Relaxed structures: HfSiO4

In HfSiO4, every Si atom was replaced by Ti or Sn. Each began in the structure of HfSiO4, and the atoms and the lattice relaxed within its symmetry.

HfTiO4 (F-43m), relaxed in PBE (VASP):
{"group": "F-43m", "cell": {"a": 8.7}, "sites": [["Hf", "4b", 0, 0, 0.5], ["O", "16e", 0.1292, 0.1292, 0.6292], ["Ti", "4d", 0.25, 0.25, 0.75]]}

HfSnO4 (F-43m), relaxed in PBE (VASP):
{"group": "F-43m", "cell": {"a": 8.964}, "sites": [["Hf", "4b", 0, 0, 0.5], ["O", "16e", 0.1247, 0.1247, 0.6247], ["Sn", "4d", 0.25, 0.25, 0.75]]}
